PbHg4S5 (Imm2)

The starting structure is that of PbCd4Te5 (Imm2), with Te replaced by S and Cd replaced by Hg.

Method
PBE: plane-wave DFT (Quantum ESPRESSO), gave the structure
HSE06@PBE: hybrid DFT (GPAW), at the PBE geometry
PET-OMat-S: machine-learned potential, relaxed for itself

Computing times, on virtual CPUs of a shared server
Method | k-points | One run
PBE (Quantum ESPRESSO) | 6×6×6 | 3.4 min on 8 CPUs
LAK (VASP) | 6×6×6 | not given
HSE06@PBE (GPAW) | 3×3×3 | not given
PET-OMat-S | n/a | under 1 s on 1 CPU
One run is the wall time to compute the 10-atom cell from scratch, at fixed geometry with those k-points, plus any analysis of its bands, orbitals and charges, which differs between methods.

Spin-orbit coupling is left out of the properties listed below, though the crystal holds Hg and Pb. The formation energy's elemental references include the S8 molecule. In PBE, the conduction edge lies off the points of symmetry and was only roughly located, which at times puts the electron mass 10% or more off. In PBE, the valence edge lies off the points of symmetry and was only roughly located, which at times puts the hole mass 10% or more off.

Structure
The crystal is orthorhombic (Imm2). Its primitive cell in extended XYZ format, in Å:
10
Lattice="0 0 4.2938 -6.0524 0 0 -3.0262 -11.0218 -2.1469" pbc="T T T"
S -7.503 -8.594 2.147
S -4.478 -6.61 0
S -1.452 -4.412 2.147
S -4.477 -2.428 0
S -1.807 0 2.147
Hg -6.06 -8.673 0
Hg -2.993 -6.508 2.147
Hg -6.02 -4.513 0
Hg -3.034 -2.349 2.147
Pb -0.003 0 0

Properties
Property | Method and value
Band gap (eV) | PBE gives 0.67, HSE06@PBE gives 1.25
Formation energy (eV/atom) | PBE gives −0.171, PET-OMat-S gives −0.164
Volume per atom (Å³) | PBE gives 28.64, PET-OMat-S gives 28.66
Harmonic-mean electron mass (m_e) | PBE gives 0.545
Harmonic-mean hole mass (m_e) | PBE gives 1.68
Highest TO phonon at Γ (cm⁻¹) | PET-OMat-S gives 248

In PBE the gap is indirect; the valence edge is mainly S p; the conduction edge is mainly S p and Hg s. Local-orbital LDA in the program SIESTA disagrees on the formation energy, giving −0.451 eV/atom.

Stability
At 0 K, local-orbital LDA in the program SIESTA finds a vibration that is very soft or unstable.